Relaxed structures from a DFT study of Be on W's site in WSe2 (P63/mmc)

They can include metastable forms and reference structures, such as a clean host or a free molecule. Learned potentials proposed many of the starting structures, and made any amorphous part.

A periodic cell (BeSe76W37, charge -4), relaxed in r2SCAN+rVV10:
114
Lattice="-11.5501 -8.5737 0 -13.2001 5.7158 0 -6.6001 0 -13.1509" pbc="T T T"
Se -21.465 -4.755 -11.552
Se -18.145 -4.689 -11.562
Se -16.504 -1.857 -11.558
Se -8.311 0.907 -11.57
Se -24.759 -4.762 -11.509
Se -14.873 -4.817 -11.468
Se -26.424 -1.919 -11.495
Se -23.105 -1.897 -11.518
Se -19.811 -1.862 -11.544
Se -13.229 -1.92 -11.512
Se -9.947 -1.933 -11.548
Se -24.777 0.939 -11.504
Se -11.59 0.938 -11.545
Se -21.463 0.977 -11.512
Se -18.155 0.981 -11.504
Se -14.858 0.965 -11.518
Se -19.768 3.844 -11.478
Se -16.506 3.839 -11.493
Se -16.679 -7.522 -11.198
Be -18.772 -6.315 -10.092
W -23.093 -3.812 -9.866
W -19.832 -3.758 -9.899
W -16.476 -3.705 -9.872
W -11.568 -0.959 -9.864
W -8.316 -1.029 -9.876
W -21.449 -0.933 -9.86
W -18.148 -0.943 -9.862
W -14.881 -0.94 -9.856
W -13.202 1.893 -9.856
W -9.958 1.902 -9.902
W -14.79 -6.702 -9.763
W -26.391 -3.815 -9.822
W -13.22 -3.82 -9.84
W -24.752 -0.973 -9.843
W -23.135 1.914 -9.85
W -19.811 1.924 -9.844
W -16.483 1.918 -9.843
W -18.106 4.72 -9.767
Se -18.13 -4.841 -8.351
Se -8.148 0.985 -8.365
Se -21.433 -4.775 -8.225
Se -14.887 -4.751 -8.186
Se -11.566 -4.771 -8.183
Se -23.083 -1.91 -8.197
Se -19.8 -1.905 -8.2
Se -16.517 -1.875 -8.167
Se -13.219 -1.901 -8.195
Se -9.935 -1.905 -8.176
Se -11.54 0.948 -8.198
Se -21.466 0.961 -8.19
Se -18.157 0.961 -8.195
Se -14.845 0.951 -8.186
Se -19.832 3.824 -8.184
Se -13.172 3.799 -8.19
Se -26.345 -1.931 -8.132
Se -16.457 3.778 -8.136
Se -16.381 -7.691 -8.041
Se -18.142 -6.668 -4.957
Se -14.843 -6.67 -4.958
Se -19.794 -3.811 -4.952
Se -16.496 -3.812 -4.955
Se -4.942 -0.951 -4.958
Se -8.243 -0.949 -4.953
Se -9.889 1.907 -4.953
Se -11.543 -6.666 -4.941
Se -23.094 -3.808 -4.945
Se -13.192 -3.811 -4.948
Se -9.892 -3.811 -4.942
Se -21.445 -0.953 -4.944
Se -18.148 -0.952 -4.946
Se -14.843 -0.952 -4.946
Se -11.543 -0.953 -4.947
Se -19.795 1.905 -4.946
Se -16.494 1.906 -4.945
Se -13.191 1.909 -4.946
Se -14.842 4.765 -4.944
W -13.196 -7.618 -3.278
W -21.445 -4.761 -3.279
W -18.143 -4.761 -3.286
W -14.844 -4.764 -3.284
W -11.544 -4.761 -3.275
W -8.243 -4.767 -3.277
W -23.092 -1.905 -3.275
W -19.798 -1.907 -3.277
W -16.495 -1.908 -3.284
W -13.193 -1.907 -3.28
W -9.892 -1.904 -3.28
W -6.592 -1.904 -3.282
W -18.145 0.954 -3.279
W -14.841 0.955 -3.28
W -11.54 0.954 -3.282
W -8.242 0.952 -3.285
W -4.94 0.952 -3.29
W -16.495 3.813 -3.281
W -13.19 3.812 -3.277
Se -14.846 -6.667 -1.614
Se -11.543 -6.668 -1.606
Se -23.092 -3.805 -1.603
Se -19.793 -3.813 -1.614
Se -16.494 -3.812 -1.617
Se -13.196 -3.812 -1.611
Se -9.893 -3.809 -1.609
Se -6.594 -3.809 -1.612
Se -21.447 -0.956 -1.602
Se -18.144 -0.953 -1.614
Se -14.845 -0.953 -1.617
Se -11.543 -0.951 -1.615
Se -8.241 -0.951 -1.617
Se -4.943 -0.949 -1.615
Se -16.492 1.907 -1.615
Se -13.19 1.907 -1.612
Se -9.891 1.906 -1.616
Se -6.591 1.906 -1.622
Se -14.844 4.766 -1.611

A periodic cell (BeSe36W17, charge -2), relaxed in r2SCAN+rVV10:
54
Lattice="9.9001 0 0 4.95 8.5737 0 0 0 13.1509" pbc="T T T"
Se 8.281 6.73 1.502
Se 1.698 0.95 1.563
Se 4.971 0.99 1.614
Se 6.619 3.814 1.647
Se 3.33 3.882 1.579
Se 9.874 3.917 1.573
Se 11.547 6.739 1.611
Se 4.915 6.773 1.656
Se 8.37 1.072 1.922
Be 10.561 2.338 3.092
W 3.326 1.976 3.232
W 11.575 4.823 3.236
W 8.195 4.946 3.247
W 6.703 7.56 3.244
W 4.957 4.819 3.277
W 9.848 7.632 3.276
W 6.517 1.916 3.358
W 13.103 7.628 3.359
Se 1.557 0.987 4.776
Se 9.841 3.771 4.78
Se 3.291 3.857 4.921
Se 6.617 3.864 4.934
Se 4.957 6.748 4.926
Se 4.852 0.978 4.961
Se 11.476 6.641 4.964
Se 8.258 6.719 5.012
Se 8.069 0.899 5.105
Se 3.29 1.91 8.18
Se 6.594 1.91 8.177
Se 9.895 1.909 8.178
Se 4.945 4.768 8.186
Se 8.247 4.765 8.183
Se 11.543 4.763 8.18
Se 6.593 7.627 8.184
Se 9.894 7.628 8.187
Se 13.194 7.626 8.178
W 1.649 0.961 9.85
W 4.949 0.968 9.848
W 8.246 0.96 9.843
W 3.297 3.817 9.848
W 9.9 3.817 9.85
W 11.554 6.673 9.846
W 6.6 3.814 9.851
W 4.947 6.679 9.851
W 8.246 6.674 9.85
Se 3.294 1.909 11.517
Se 6.6 1.904 11.519
Se 9.892 1.907 11.516
Se 4.947 4.767 11.514
Se 8.245 4.763 11.514
Se 11.546 4.766 11.515
Se 6.594 7.627 11.516
Se 9.9 7.626 11.508
Se 13.193 7.63 11.516

A periodic cell (BeSe36W17, charge -2), relaxed in r2SCAN+rVV10:
54
Lattice="9.9001 0 0 4.95 8.5737 0 0 0 13.1509" pbc="T T T"
Se 8.113 0.828 1.423
Se 8.305 6.668 1.543
Se 4.881 0.92 1.584
Se 3.337 3.796 1.636
Se 6.676 3.811 1.606
Se 11.516 6.569 1.581
Se 5.025 6.681 1.615
Se 1.567 0.942 1.818
Se 9.889 3.704 1.794
W 6.565 1.855 3.167
W 13.163 7.551 3.165
W 3.373 1.919 3.328
W 5.01 4.757 3.268
W 11.626 4.76 3.323
W 8.254 4.885 3.3
W 6.748 7.504 3.312
W 9.898 7.578 3.27
Be 10.487 2.196 3.572
Se 8.476 1.035 4.569
Se 5.041 0.931 4.928
Se 6.678 3.744 4.884
Se 4.96 6.711 4.888
Se 11.607 6.693 4.929
Se 1.786 0.87 5.015
Se 3.382 3.819 4.973
Se 9.925 3.881 5
Se 8.342 6.67 5.042
Se 3.295 1.903 8.191
Se 6.598 1.899 8.193
Se 9.89 1.901 8.191
Se 4.946 4.763 8.193
Se 8.246 4.759 8.191
Se 11.544 4.761 8.189
Se 6.591 7.621 8.191
Se 9.898 7.623 8.2
Se 13.192 7.625 8.191
W 1.65 0.957 9.853
W 4.951 0.962 9.861
W 8.249 0.954 9.864
W 3.298 3.813 9.856
W 6.602 3.81 9.855
W 9.902 3.814 9.855
W 4.948 6.675 9.855
W 8.247 6.671 9.854
W 11.557 6.668 9.859
Se 3.288 1.903 11.523
Se 6.597 1.901 11.53
Se 9.896 1.903 11.524
Se 4.945 4.761 11.517
Se 8.246 4.759 11.518
Se 11.543 4.755 11.523
Se 6.593 7.622 11.519
Se 9.895 7.616 11.518
Se 13.195 7.619 11.529

A periodic cell (BeSe76W37, charge -2), relaxed in r2SCAN+rVV10:
114
Lattice="-11.5501 -8.5737 0 -13.2001 5.7158 0 -6.6001 0 -13.1509" pbc="T T T"
Se -16.477 -7.6 -11.458
Se -24.69 -4.775 -11.528
Se -21.362 -4.808 -11.513
Se -18.079 -4.757 -11.478
Se -14.784 -4.772 -11.533
Se -9.908 -1.96 -11.543
Se -26.327 -1.923 -11.543
Se -23.031 -1.935 -11.529
Se -19.739 -1.889 -11.536
Se -16.441 -1.883 -11.547
Se -13.175 -1.924 -11.531
Se -24.709 0.918 -11.53
Se -21.409 0.941 -11.527
Se -11.564 0.918 -11.543
Se -8.281 0.882 -11.499
Se -18.11 0.963 -11.523
Se -14.82 0.955 -11.536
Se -19.769 3.821 -11.523
Se -16.446 3.814 -11.531
W -14.724 -6.678 -9.858
W -26.338 -3.814 -9.865
W -23.028 -3.845 -9.868
W -19.747 -3.77 -9.871
W -13.149 -3.827 -9.865
W -16.4 -3.746 -9.864
W -24.682 -0.987 -9.865
W -21.39 -0.963 -9.866
W -11.538 -0.981 -9.868
W -8.285 -1.012 -9.875
W -18.089 -0.949 -9.867
W -14.811 -0.94 -9.866
W -9.909 1.809 -9.876
W -23.077 1.87 -9.866
W -19.768 1.916 -9.866
W -16.451 1.913 -9.866
W -13.181 1.893 -9.867
W -18.099 4.718 -9.863
Be -17.254 -6.185 -9.792
Se -8.257 0.894 -8.267
Se -16.451 -7.617 -8.237
Se -21.358 -4.816 -8.23
Se -14.779 -4.766 -8.193
Se -11.508 -4.797 -8.201
Se -18.079 -4.748 -8.239
Se -9.901 -1.953 -8.195
Se -26.319 -1.924 -8.185
Se -23.03 -1.937 -8.204
Se -19.739 -1.893 -8.199
Se -16.441 -1.881 -8.185
Se -13.172 -1.922 -8.201
Se -21.409 0.941 -8.204
Se -11.554 0.921 -8.197
Se -18.109 0.962 -8.208
Se -14.817 0.954 -8.196
Se -19.773 3.826 -8.213
Se -16.442 3.811 -8.199
Se -13.138 3.798 -8.204
Se -18.157 -6.67 -4.959
Se -14.855 -6.67 -4.953
Se -19.808 -3.812 -4.953
Se -16.505 -3.814 -4.953
Se -11.555 -0.956 -4.95
Se -8.258 -0.954 -4.958
Se -4.956 -0.953 -4.955
Se -19.807 1.903 -4.951
Se -9.906 1.903 -4.957
Se -11.555 -6.67 -4.945
Se -23.106 -3.811 -4.949
Se -13.204 -3.815 -4.947
Se -9.906 -3.815 -4.948
Se -21.458 -0.956 -4.947
Se -18.157 -0.956 -4.949
Se -14.854 -0.956 -4.949
Se -16.506 1.904 -4.95
Se -13.206 1.905 -4.949
Se -14.856 4.763 -4.949
W -13.208 -7.622 -3.281
W -21.457 -4.765 -3.285
W -18.156 -4.765 -3.289
W -14.855 -4.766 -3.284
W -11.554 -4.766 -3.279
W -8.256 -4.767 -3.283
W -23.106 -1.907 -3.28
W -19.808 -1.907 -3.283
W -16.505 -1.91 -3.286
W -13.205 -1.909 -3.283
W -9.903 -1.908 -3.286
W -6.606 -1.906 -3.288
W -18.156 0.951 -3.286
W -14.855 0.951 -3.285
W -11.554 0.951 -3.286
W -8.257 0.95 -3.292
W -4.955 0.953 -3.289
W -16.505 3.81 -3.286
W -13.205 3.811 -3.284
Se -14.857 -6.672 -1.616
Se -11.557 -6.671 -1.612
Se -23.105 -3.811 -1.614
Se -19.806 -3.814 -1.621
Se -16.506 -3.815 -1.62
Se -13.205 -3.814 -1.614
Se -9.905 -3.813 -1.615
Se -6.605 -3.811 -1.621
Se -21.457 -0.955 -1.613
Se -18.155 -0.955 -1.621
Se -14.856 -0.956 -1.62
Se -11.554 -0.955 -1.621
Se -8.255 -0.953 -1.624
Se -4.957 -0.953 -1.623
Se -16.506 1.904 -1.622
Se -13.204 1.904 -1.62
Se -9.904 1.903 -1.623
Se -6.607 1.904 -1.626
Se -14.857 4.763 -1.614

A periodic cell (BeSe36W17, charge -2), relaxed in r2SCAN+rVV10:
54
Lattice="9.9001 0 0 4.95 8.5737 0 0 0 13.1509" pbc="T T T"
Se 8.325 6.713 1.531
Se 1.701 0.951 1.648
Se 4.986 0.96 1.616
Se 3.381 3.842 1.611
Se 11.582 6.689 1.622
Se 6.692 3.789 1.665
Se 9.93 3.866 1.65
Se 4.986 6.72 1.657
Se 8.339 0.987 1.809
Be 10.658 2.339 3.22
W 3.385 1.941 3.273
W 6.565 1.864 3.329
W 5.016 4.782 3.293
W 11.634 4.802 3.274
W 8.263 4.928 3.28
W 6.738 7.528 3.278
W 9.899 7.617 3.293
W 13.171 7.587 3.327
Se 1.627 0.954 4.838
Se 9.911 3.8 4.85
Se 3.362 3.834 4.948
Se 6.688 3.805 4.932
Se 5.011 6.707 4.94
Se 8.196 0.907 5.005
Se 4.934 0.952 4.981
Se 11.554 6.648 4.971
Se 8.316 6.707 5.037
Se 3.296 1.9 8.202
Se 6.604 1.896 8.197
Se 9.899 1.9 8.203
Se 4.952 4.759 8.21
Se 8.254 4.756 8.206
Se 11.549 4.755 8.202
Se 6.599 7.619 8.206
Se 9.9 7.618 8.211
Se 13.199 7.621 8.197
W 1.657 0.954 9.87
W 4.957 0.961 9.868
W 8.254 0.951 9.867
W 3.304 3.808 9.869
W 6.61 3.804 9.87
W 9.908 3.811 9.871
W 4.954 6.674 9.87
W 8.253 6.667 9.871
W 11.564 6.666 9.867
Se 3.298 1.899 11.537
Se 6.605 1.894 11.539
Se 9.898 1.898 11.535
Se 4.953 4.757 11.53
Se 8.252 4.754 11.534
Se 11.552 4.756 11.535
Se 6.599 7.62 11.536
Se 9.905 7.617 11.527
Se 13.199 7.621 11.538

A periodic cell (BeSe76W37, charge -2), relaxed in r2SCAN+rVV10:
114
Lattice="-11.5501 -8.5737 0 -13.2001 5.7158 0 -6.6001 0 -13.1509" pbc="T T T"
Se -26.319 -1.9 -11.551
Se -16.451 -1.841 -11.553
Se -16.442 -7.589 -11.502
Se -21.376 -4.786 -11.503
Se -24.695 -4.75 -11.524
Se -18.083 -4.711 -11.503
Se -14.79 -4.737 -11.534
Se -23.035 -1.906 -11.524
Se -19.751 -1.864 -11.529
Se -13.18 -1.889 -11.528
Se -9.908 -1.923 -11.528
Se -24.714 0.949 -11.529
Se -11.561 0.95 -11.526
Se -21.415 0.973 -11.527
Se -18.123 0.995 -11.521
Se -14.825 0.983 -11.535
Se -16.45 3.835 -11.53
Se -19.787 3.858 -11.514
Se -8.254 0.938 -11.429
W -14.723 -6.656 -9.874
Be -17.282 -6.163 -9.915
W -26.343 -3.782 -9.866
W -23.038 -3.814 -9.86
W -13.159 -3.797 -9.866
W -19.766 -3.749 -9.867
W -16.413 -3.705 -9.873
W -24.693 -0.959 -9.865
W -11.549 -0.955 -9.857
W -21.402 -0.929 -9.862
W -18.094 -0.921 -9.866
W -14.826 -0.912 -9.864
W -23.083 1.895 -9.861
W -19.78 1.944 -9.861
W -16.459 1.933 -9.864
W -13.194 1.92 -9.86
W -18.105 4.745 -9.871
W -8.295 -0.973 -9.844
W -9.918 1.848 -9.843
Se -16.473 -7.573 -8.278
Se -18.084 -4.744 -8.271
Se -21.372 -4.772 -8.21
Se -11.519 -4.77 -8.199
Se -14.797 -4.743 -8.208
Se -26.33 -1.897 -8.185
Se -23.038 -1.903 -8.2
Se -19.746 -1.868 -8.2
Se -16.454 -1.851 -8.182
Se -13.187 -1.896 -8.197
Se -9.919 -1.937 -8.182
Se -11.579 0.947 -8.182
Se -8.31 0.904 -8.195
Se -21.415 0.971 -8.196
Se -18.12 0.992 -8.206
Se -14.83 0.982 -8.19
Se -16.454 3.841 -8.203
Se -13.15 3.827 -8.2
Se -19.772 3.855 -8.206
Se -18.152 -6.67 -4.958
Se -14.852 -6.67 -4.956
Se -23.101 -3.811 -4.951
Se -19.802 -3.812 -4.955
Se -16.5 -3.814 -4.956
Se -9.902 -3.813 -4.95
Se -21.452 -0.955 -4.952
Se -18.151 -0.955 -4.954
Se -14.849 -0.953 -4.951
Se -11.552 -0.953 -4.95
Se -8.253 -0.952 -4.957
Se -4.95 -0.95 -4.957
Se -19.801 1.906 -4.955
Se -16.5 1.907 -4.953
Se -9.904 1.904 -4.956
Se -14.852 4.764 -4.951
Se -11.55 -6.669 -4.949
Se -13.199 -3.813 -4.95
Se -13.202 1.907 -4.949
W -13.202 -7.62 -3.286
W -21.451 -4.763 -3.287
W -18.149 -4.763 -3.291
W -14.85 -4.766 -3.288
W -11.549 -4.764 -3.283
W -8.249 -4.764 -3.289
W -23.099 -1.905 -3.284
W -19.801 -1.906 -3.289
W -16.499 -1.908 -3.29
W -13.2 -1.907 -3.286
W -9.898 -1.906 -3.288
W -6.6 -1.903 -3.291
W -18.149 0.953 -3.291
W -14.85 0.954 -3.287
W -11.55 0.954 -3.286
W -8.252 0.952 -3.292
W -4.949 0.954 -3.291
W -16.501 3.813 -3.288
W -13.201 3.813 -3.286
Se -14.852 -6.671 -1.62
Se -11.553 -6.671 -1.618
Se -23.101 -3.81 -1.619
Se -19.8 -3.812 -1.625
Se -16.5 -3.814 -1.624
Se -13.201 -3.813 -1.62
Se -9.898 -3.812 -1.621
Se -6.599 -3.81 -1.626
Se -21.449 -0.953 -1.621
Se -18.149 -0.953 -1.627
Se -14.852 -0.954 -1.624
Se -11.55 -0.953 -1.623
Se -8.249 -0.952 -1.626
Se -4.952 -0.951 -1.625
Se -16.502 1.906 -1.625
Se -13.201 1.907 -1.622
Se -9.9 1.905 -1.624
Se -6.602 1.905 -1.627
Se -14.854 4.766 -1.619

A periodic cell (BeSe36W17), relaxed in r2SCAN+rVV10:
54
Lattice="9.9001 0 0 4.95 8.5737 0 0 0 13.1509" pbc="T T T"
Se 1.827 0.842 1.44
Se 5.025 0.959 1.594
Se 8.331 6.636 1.599
Se 4.945 6.652 1.625
Se 11.546 6.713 1.597
Se 8.286 0.935 1.704
Se 3.283 3.839 1.664
Se 6.694 3.805 1.747
Se 9.948 3.831 1.765
Be 10.148 1.774 2.63
W 3.386 1.894 3.232
W 6.641 7.547 3.21
W 4.958 4.772 3.324
W 13.151 7.542 3.325
W 9.916 7.659 3.309
W 6.544 1.859 3.371
W 8.272 4.899 3.41
W 11.584 4.925 3.35
Se 1.413 1.124 4.601
Se 8.235 0.961 4.929
Se 3.27 3.785 4.942
Se 4.987 6.712 4.942
Se 4.885 0.965 5.007
Se 6.631 3.824 5.001
Se 9.902 4.003 5.04
Se 8.227 6.812 5.016
Se 11.537 6.738 5.059
Se 3.29 1.903 8.195
Se 6.599 1.9 8.191
Se 9.897 1.904 8.195
Se 4.947 4.761 8.194
Se 8.247 4.762 8.192
Se 11.546 4.761 8.194
Se 6.593 7.627 8.197
Se 9.896 7.624 8.199
Se 13.198 7.624 8.194
W 1.649 0.958 9.865
W 4.952 0.961 9.855
W 8.252 0.957 9.858
W 3.3 3.814 9.856
W 6.603 3.811 9.854
W 9.901 3.814 9.856
W 4.95 6.671 9.855
W 8.248 6.67 9.855
W 11.554 6.671 9.854
Se 3.301 1.91 11.517
Se 6.598 1.904 11.52
Se 9.894 1.907 11.525
Se 4.949 4.759 11.518
Se 8.246 4.759 11.517
Se 11.546 4.762 11.519
Se 6.595 7.613 11.517
Se 9.897 7.62 11.514
Se 13.197 7.619 11.519

A periodic cell (BeSe76W37), relaxed in r2SCAN+rVV10:
114
Lattice="-11.5501 -8.5737 0 -13.2001 5.7158 0 -6.6001 0 -13.1509" pbc="T T T"
Se -16.311 -7.71 -11.753
Se -26.311 -1.906 -11.556
Se -19.822 3.796 -11.57
Se -24.685 -4.75 -11.508
Se -14.894 -4.724 -11.482
Se -23.063 -1.907 -11.483
Se -19.786 -1.856 -11.478
Se -13.202 -1.9 -11.498
Se -9.917 -1.896 -11.508
Se -16.495 -1.84 -11.495
Se -8.255 0.946 -11.471
Se -24.751 0.966 -11.515
Se -21.454 0.975 -11.497
Se -18.141 0.977 -11.507
Se -14.826 0.972 -11.51
Se -11.551 0.96 -11.5
Se -16.447 3.79 -11.547
Se -21.346 -4.775 -11.386
Se -18.126 -4.697 -11.393
Be -17.908 -6.813 -10.623
W -18.169 4.74 -9.955
W -14.794 -6.709 -9.928
W -26.359 -3.792 -9.871
W -16.481 1.926 -9.853
W -19.79 1.951 -9.852
W -23.072 -3.808 -9.805
W -13.198 -3.812 -9.84
W -16.478 -3.659 -9.772
W -8.236 -1.016 -9.847
W -24.736 -0.932 -9.843
W -21.444 -0.913 -9.819
W -18.142 -0.898 -9.814
W -14.837 -0.915 -9.829
W -11.565 -0.936 -9.83
W -9.947 1.83 -9.764
W -23.119 1.922 -9.84
W -13.195 1.933 -9.835
W -19.763 -3.662 -9.728
Se -16.737 -7.449 -8.582
Se -14.877 -4.788 -8.2
Se -11.554 -4.755 -8.17
Se -26.409 -1.897 -8.2
Se -23.096 -1.881 -8.163
Se -13.204 -1.91 -8.171
Se -9.905 -1.897 -8.17
Se -21.449 1.009 -8.177
Se -18.136 1.025 -8.176
Se -14.846 0.999 -8.172
Se -8.291 0.955 -8.211
Se -13.198 3.833 -8.168
Se -19.767 3.857 -8.193
Se -16.518 3.876 -8.234
Se -21.408 -4.762 -8.136
Se -18.138 -4.537 -8.087
Se -19.807 -1.765 -8.107
Se -16.473 -1.787 -8.123
Se -11.617 0.94 -8.134
Se -18.147 -6.668 -4.926
Se -14.853 -6.672 -4.926
Se -11.551 -6.669 -4.923
Se -23.099 -3.811 -4.928
Se -19.798 -3.809 -4.926
Se -16.496 -3.811 -4.922
Se -13.2 -3.813 -4.922
Se -9.902 -3.809 -4.926
Se -21.45 -0.951 -4.926
Se -18.145 -0.953 -4.922
Se -14.847 -0.954 -4.92
Se -11.55 -0.955 -4.922
Se -8.249 -0.952 -4.926
Se -4.949 -0.946 -4.926
Se -19.797 1.908 -4.926
Se -16.499 1.907 -4.924
Se -13.201 1.903 -4.925
Se -9.899 1.9 -4.929
Se -14.854 4.766 -4.929
W -13.201 -7.621 -3.262
W -21.448 -4.765 -3.267
W -18.147 -4.761 -3.263
W -14.847 -4.766 -3.26
W -11.548 -4.763 -3.26
W -8.248 -4.759 -3.267
W -23.097 -1.905 -3.262
W -19.797 -1.904 -3.264
W -16.495 -1.906 -3.258
W -13.198 -1.907 -3.258
W -9.897 -1.905 -3.262
W -6.597 -1.902 -3.264
W -18.148 0.955 -3.262
W -14.849 0.953 -3.261
W -11.549 0.952 -3.263
W -8.248 0.953 -3.264
W -4.948 0.955 -3.258
W -16.499 3.813 -3.263
W -13.202 3.811 -3.269
Se -14.848 -6.67 -1.594
Se -11.55 -6.67 -1.597
Se -23.101 -3.818 -1.608
Se -19.802 -3.811 -1.601
Se -16.497 -3.814 -1.595
Se -13.198 -3.814 -1.593
Se -9.899 -3.811 -1.598
Se -6.601 -3.81 -1.6
Se -18.148 -0.952 -1.599
Se -14.848 -0.953 -1.594
Se -11.548 -0.953 -1.598
Se -8.248 -0.953 -1.599
Se -4.949 -0.953 -1.598
Se -21.445 -0.947 -1.606
Se -16.5 1.907 -1.599
Se -13.2 1.907 -1.601
Se -9.9 1.904 -1.601
Se -6.601 1.907 -1.598
Se -14.85 4.763 -1.6

A periodic cell (BeSe36W17), relaxed in r2SCAN+rVV10:
54
Lattice="9.9001 0 0 4.95 8.5737 0 0 0 13.1509" pbc="T T T"
Se 1.781 0.851 1.533
Se 8.212 0.868 1.525
Se 4.998 0.931 1.646
Se 4.978 6.551 1.591
Se 8.319 6.645 1.646
Se 3.253 3.776 1.746
Se 6.697 3.803 1.717
Se 11.557 6.621 1.673
Se 9.906 3.708 1.901
Be 9.953 1.115 2.842
W 3.377 1.838 3.333
W 6.613 1.874 3.319
W 4.977 4.72 3.339
W 6.593 7.533 3.254
W 9.936 7.633 3.341
W 13.284 7.555 3.257
W 11.529 4.825 3.45
W 8.317 4.871 3.405
Se 1.558 1.022 4.781
Se 8.46 1.079 4.771
Se 5.011 0.949 5.002
Se 3.314 3.765 5.012
Se 6.67 3.787 4.995
Se 4.984 6.651 4.978
Se 8.236 6.774 5.031
Se 11.646 6.787 5.017
Se 9.927 4.026 5.161
Se 3.302 1.906 8.223
Se 6.611 1.907 8.224
Se 9.906 1.91 8.227
Se 4.955 4.765 8.225
Se 8.254 4.771 8.226
Se 11.557 4.771 8.223
Se 6.603 7.632 8.228
Se 9.906 7.628 8.228
Se 13.209 7.631 8.227
W 1.659 0.964 9.894
W 4.961 0.965 9.886
W 8.263 0.964 9.893
W 3.308 3.818 9.885
W 6.611 3.819 9.886
W 9.911 3.823 9.884
W 4.96 6.675 9.887
W 8.259 6.678 9.887
W 11.563 6.677 9.886
Se 3.309 1.914 11.549
Se 6.605 1.913 11.549
Se 4.954 4.762 11.547
Se 6.604 7.622 11.549
Se 9.908 7.627 11.548
Se 13.207 7.622 11.55
Se 9.906 1.917 11.554
Se 8.258 4.768 11.55
Se 11.554 4.767 11.551

A periodic cell (BeSe36W17), relaxed in r2SCAN+rVV10:
54
Lattice="9.9001 0 0 4.95 8.5737 0 0 0 13.1509" pbc="T T T"
Se 1.771 0.86 1.476
Se 5.035 0.957 1.586
Se 3.21 3.829 1.592
Se 6.538 3.829 1.615
Se 8.257 6.614 1.575
Se 4.913 6.718 1.626
Se 11.52 6.715 1.593
Se 8.407 1.037 1.805
Se 9.844 3.746 1.764
W 3.282 1.832 3.155
W 6.671 7.594 3.246
W 6.529 1.987 3.333
W 4.873 4.777 3.266
W 8.118 4.778 3.33
W 11.471 4.85 3.263
W 9.875 7.629 3.264
W 13.127 7.619 3.284
Be 9.09 2.378 3.647
Se 1.539 0.942 4.743
Se 4.86 0.964 4.929
Se 3.181 3.767 4.856
Se 4.923 6.716 4.906
Se 8.134 0.958 5.043
Se 6.465 3.866 5.005
Se 9.836 3.914 5.024
Se 8.23 6.689 4.964
Se 11.499 6.705 4.958
Se 3.292 1.904 8.209
Se 6.591 1.908 8.209
Se 9.898 1.904 8.206
Se 4.936 4.764 8.212
Se 8.24 4.763 8.209
Se 11.546 4.764 8.21
Se 6.593 7.623 8.207
Se 9.894 7.623 8.212
Se 13.194 7.621 8.209
W 1.65 0.956 9.874
W 4.948 0.96 9.873
W 8.25 0.959 9.868
W 3.294 3.814 9.875
W 6.595 3.816 9.873
W 9.898 3.814 9.867
W 4.946 6.675 9.872
W 8.246 6.671 9.871
W 11.55 6.673 9.873
Se 3.294 1.903 11.538
Se 6.598 1.906 11.534
Se 9.894 1.906 11.533
Se 4.939 4.765 11.534
Se 8.245 4.759 11.532
Se 11.538 4.763 11.536
Se 6.594 7.619 11.532
Se 9.894 7.621 11.53
Se 13.193 7.627 11.536
